Relaxed structures: HfN

The outermost plane of Hf on both faces of a (11-20) film of HfN was replaced by Ti, Zr or Mo. The film has 40 atoms in its cell. They relaxed, at the in-plane lattice that an earlier step gave it.

A (11-20) film of HfN, about 8 Å thick, relaxed in PBEsol:
40
Lattice="10.6078 0 0 0 5.4611 0 0 0 19.3063" pbc="T T F"
Hf 7.956 0.551 6.582
N 1.239 0.971 6.604
N 4.065 0.971 6.604
Hf 0 2.731 6.564
Hf 5.304 2.731 6.564
N 6.543 4.49 6.604
N 9.369 4.49 6.604
Hf 2.652 4.91 6.582
Hf 0 0 8.041
Hf 5.304 0 8.041
N 6.561 1.797 7.992
N 9.351 1.797 7.992
N 1.257 3.664 7.992
N 4.047 3.664 7.992
Hf 2.652 1.912 8.061
Hf 7.956 3.549 8.061
Hf 7.956 0.825 9.653
N 1.278 0.978 9.653
N 4.026 0.978 9.653
Hf 0 2.731 9.653
Hf 5.304 2.731 9.653
N 6.582 4.483 9.653
N 9.33 4.483 9.653
Hf 2.652 4.636 9.653
Hf 2.652 1.912 11.246
Hf 7.956 3.549 11.246
Hf 0 0 11.266
Hf 5.304 0 11.266
N 6.561 1.797 11.314
N 9.351 1.797 11.314
N 1.257 3.664 11.314
N 4.047 3.664 11.314
Hf 7.956 0.551 12.725
N 1.239 0.971 12.703
N 4.065 0.971 12.703
Hf 0 2.731 12.743
Hf 5.304 2.731 12.743
N 6.543 4.49 12.703
N 9.369 4.49 12.703
Hf 2.652 4.91 12.725

A (11-20) film of HfN, about 8 Å thick, relaxed in r2SCAN:
40
Lattice="10.6078 0 0 0 5.4611 0 0 0 19.3063" pbc="T T F"
Hf 7.956 0.538 6.536
Hf 0 2.731 6.495
Hf 5.304 2.731 6.495
Hf 2.652 4.923 6.536
N 1.229 0.969 6.592
N 4.075 0.969 6.592
N 6.533 4.492 6.592
N 9.379 4.492 6.592
Hf 0 0 8.028
Hf 5.304 0 8.028
N 6.544 1.805 7.969
N 9.368 1.805 7.969
N 1.24 3.656 7.969
N 4.064 3.656 7.969
Hf 2.652 1.907 8.054
Hf 7.956 3.555 8.054
Hf 7.956 0.839 9.653
N 1.263 0.974 9.653
N 4.041 0.974 9.653
Hf 0 2.731 9.653
Hf 5.304 2.731 9.653
N 6.567 4.488 9.653
N 9.345 4.488 9.653
Hf 2.652 4.622 9.653
Hf 0 0 11.278
Hf 5.304 0 11.278
N 6.544 1.805 11.337
N 9.368 1.805 11.337
Hf 2.652 1.907 11.252
Hf 7.956 3.555 11.252
N 1.24 3.656 11.337
N 4.064 3.656 11.337
N 1.229 0.969 12.714
N 4.075 0.969 12.714
N 6.533 4.492 12.714
N 9.379 4.492 12.714
Hf 7.956 0.538 12.77
Hf 0 2.731 12.812
Hf 5.304 2.731 12.812
Hf 2.652 4.923 12.77

A (11-20) film of HfN, about 8 Å thick, with Ti for the outermost Hf, relaxed in PBEsol:
40
Lattice="10.6078 0 0 0 5.4611 0 0 0 19.1774" pbc="T T F"
Ti 7.956 0.352 6.646
N 1.245 1.062 6.574
N 4.059 1.062 6.574
N 6.549 4.399 6.574
N 9.363 4.399 6.574
Ti 2.652 5.109 6.646
Ti 0 2.731 6.76
Ti 5.304 2.731 6.76
Hf 0 0 7.944
Hf 5.304 0 7.944
N 6.586 1.749 7.943
N 9.325 1.749 7.943
N 1.282 3.712 7.943
N 4.021 3.712 7.943
Hf 2.652 1.972 7.99
Hf 7.956 3.489 7.99
Hf 7.956 0.764 9.589
N 1.276 0.985 9.589
N 4.028 0.985 9.589
Hf 0 2.731 9.589
Hf 5.304 2.731 9.589
N 6.58 4.476 9.589
N 9.332 4.476 9.589
Hf 2.652 4.697 9.589
Hf 0 0 11.233
Hf 5.304 0 11.233
N 6.586 1.749 11.235
N 9.325 1.749 11.235
Hf 2.652 1.972 11.187
Hf 7.956 3.489 11.187
N 1.282 3.712 11.235
N 4.021 3.712 11.235
Ti 0 2.731 12.417
Ti 5.304 2.731 12.417
Ti 7.956 0.352 12.532
Ti 2.652 5.109 12.532
N 1.245 1.062 12.604
N 4.059 1.062 12.604
N 6.549 4.399 12.604
N 9.363 4.399 12.604

A (11-20) film of HfN, about 8 Å thick, with Ti for the outermost Hf, relaxed in r2SCAN:
40
Lattice="10.6078 0 0 0 5.4611 0 0 0 19.1774" pbc="T T F"
Ti 7.956 0.355 6.616
N 1.235 1.062 6.552
N 4.069 1.062 6.552
N 6.539 4.4 6.552
N 9.373 4.4 6.552
Ti 2.652 5.106 6.616
Ti 0 2.731 6.715
Ti 5.304 2.731 6.715
Hf 0 0 7.925
Hf 5.304 0 7.925
N 6.576 1.755 7.924
N 9.336 1.755 7.924
N 1.272 3.706 7.924
N 4.032 3.706 7.924
Hf 2.652 1.961 7.976
Hf 7.956 3.5 7.976
Hf 7.956 0.775 9.589
N 1.262 0.98 9.589
N 4.042 0.98 9.589
Hf 0 2.731 9.589
Hf 5.304 2.731 9.589
N 6.566 4.481 9.589
N 9.346 4.481 9.589
Hf 2.652 4.686 9.589
Hf 2.652 1.961 11.202
Hf 7.956 3.5 11.202
Hf 0 0 11.252
Hf 5.304 0 11.252
N 6.576 1.755 11.253
N 9.336 1.755 11.253
N 1.272 3.706 11.253
N 4.032 3.706 11.253
Ti 0 2.731 12.462
Ti 5.304 2.731 12.462
Ti 7.956 0.355 12.561
N 1.235 1.062 12.626
N 4.069 1.062 12.626
N 6.539 4.4 12.626
N 9.373 4.4 12.626
Ti 2.652 5.106 12.561

A (11-20) film of HfN, about 8 Å thick, with Zr for the outermost Hf, relaxed in PBEsol:
40
Lattice="10.6078 0 0 0 5.4611 0 0 0 19.1774" pbc="T T F"
Zr 7.956 0.574 6.499
N 1.246 0.966 6.544
N 4.058 0.966 6.544
Zr 0 2.731 6.492
Zr 5.304 2.731 6.492
N 6.55 4.495 6.544
N 9.362 4.495 6.544
Zr 2.652 4.887 6.499
Hf 0 0 7.971
Hf 5.304 0 7.971
N 6.566 1.791 7.959
N 9.345 1.791 7.959
Hf 2.652 1.909 7.986
Hf 7.956 3.553 7.986
N 1.263 3.67 7.959
N 4.041 3.67 7.959
Hf 7.956 0.831 9.589
N 1.276 0.971 9.589
N 4.028 0.971 9.589
Hf 0 2.731 9.589
Hf 5.304 2.731 9.589
N 6.58 4.49 9.589
N 9.331 4.49 9.589
Hf 2.652 4.63 9.589
Hf 0 0 11.206
Hf 5.304 0 11.206
N 6.566 1.791 11.218
N 9.345 1.791 11.218
Hf 2.652 1.909 11.191
Hf 7.956 3.553 11.191
N 1.263 3.67 11.218
N 4.041 3.67 11.218
N 1.246 0.966 12.633
N 4.058 0.966 12.633
N 6.55 4.495 12.633
N 9.362 4.495 12.633
Zr 7.956 0.574 12.678
Zr 0 2.731 12.685
Zr 5.304 2.731 12.685
Zr 2.652 4.887 12.678

A (11-20) film of HfN, about 8 Å thick, with Zr for the outermost Hf, relaxed in r2SCAN:
40
Lattice="10.6078 0 0 0 5.4611 0 0 0 19.1774" pbc="T T F"
Zr 0 2.731 6.41
Zr 5.304 2.731 6.41
Zr 7.956 0.561 6.451
N 1.232 0.963 6.532
N 4.071 0.963 6.532
N 6.536 4.498 6.532
N 9.375 4.498 6.532
Zr 2.652 4.9 6.451
N 6.549 1.797 7.945
N 9.363 1.797 7.945
N 1.245 3.664 7.945
N 4.059 3.664 7.945
Hf 0 0 7.961
Hf 5.304 0 7.961
Hf 2.652 1.905 7.976
Hf 7.956 3.556 7.976
Hf 7.956 0.848 9.589
N 1.263 0.967 9.589
N 4.041 0.967 9.589
Hf 0 2.731 9.589
Hf 5.304 2.731 9.589
N 6.567 4.494 9.589
N 9.345 4.494 9.589
Hf 2.652 4.613 9.589
Hf 0 0 11.216
Hf 5.304 0 11.216
N 6.549 1.797 11.233
N 9.363 1.797 11.233
Hf 2.652 1.905 11.202
Hf 7.956 3.556 11.202
N 1.245 3.664 11.233
N 4.059 3.664 11.233
N 1.232 0.963 12.646
N 4.071 0.963 12.646
N 6.536 4.498 12.646
N 9.375 4.498 12.646
Zr 7.956 0.561 12.726
Zr 2.652 4.9 12.726
Zr 0 2.731 12.767
Zr 5.304 2.731 12.767

A (11-20) film of HfN, about 8 Å thick, with Mo for the outermost Hf, relaxed in PBEsol:
40
Lattice="10.6078 0 0 0 5.4611 0 0 0 19.1774" pbc="T T F"
N 1.243 1.114 6.507
N 4.061 1.114 6.507
N 6.547 4.347 6.507
N 9.365 4.347 6.507
Mo 7.956 0.388 6.747
Mo 2.652 5.073 6.747
Mo 0 2.731 6.769
Mo 5.304 2.731 6.769
Hf 0 0 7.873
Hf 5.304 0 7.873
N 6.619 1.719 8.006
N 9.293 1.719 8.006
Hf 2.652 1.987 7.967
Hf 7.956 3.474 7.967
N 1.315 3.742 8.006
N 3.989 3.742 8.006
Hf 7.956 0.736 9.589
N 1.268 0.998 9.589
N 4.036 0.998 9.589
Hf 0 2.731 9.589
Hf 5.304 2.731 9.589
N 6.572 4.463 9.589
N 9.34 4.463 9.589
Hf 2.652 4.725 9.589
N 6.619 1.719 11.171
N 9.293 1.719 11.171
Hf 2.652 1.987 11.21
Hf 7.956 3.474 11.21
N 1.315 3.742 11.171
N 3.989 3.742 11.171
Hf 0 0 11.304
Hf 5.304 0 11.304
Mo 7.956 0.388 12.43
Mo 0 2.731 12.409
Mo 5.304 2.731 12.409
Mo 2.652 5.073 12.43
N 1.243 1.114 12.671
N 4.061 1.114 12.671
N 6.547 4.347 12.671
N 9.365 4.347 12.671

A (11-20) film of HfN, about 8 Å thick, with Mo for the outermost Hf, relaxed in r2SCAN:
40
Lattice="10.6078 0 0 0 5.4611 0 0 0 19.1774" pbc="T T F"
N 1.236 1.115 6.478
N 4.068 1.115 6.478
N 6.54 4.346 6.478
N 9.372 4.346 6.478
Mo 7.956 0.406 6.733
Mo 0 2.731 6.732
Mo 5.304 2.731 6.732
Mo 2.652 5.055 6.733
Hf 0 0 7.843
Hf 5.304 0 7.843
Hf 2.652 1.976 7.943
Hf 7.956 3.485 7.943
N 6.612 1.721 8.01
N 9.3 1.721 8.01
N 1.308 3.74 8.01
N 3.996 3.74 8.01
Hf 7.956 0.734 9.589
N 1.262 0.997 9.589
N 4.042 0.997 9.589
Hf 0 2.731 9.589
Hf 5.304 2.731 9.589
N 6.566 4.464 9.589
N 9.346 4.464 9.589
Hf 2.652 4.727 9.589
N 6.612 1.721 11.168
N 9.3 1.721 11.168
Hf 2.652 1.976 11.234
Hf 7.956 3.485 11.234
N 1.308 3.74 11.168
N 3.996 3.74 11.168
Hf 0 0 11.335
Hf 5.304 0 11.335
Mo 7.956 0.406 12.445
Mo 0 2.731 12.445
Mo 5.304 2.731 12.445
Mo 2.652 5.055 12.445
N 1.236 1.115 12.7
N 4.068 1.115 12.7
N 6.54 4.346 12.7
N 9.372 4.346 12.7
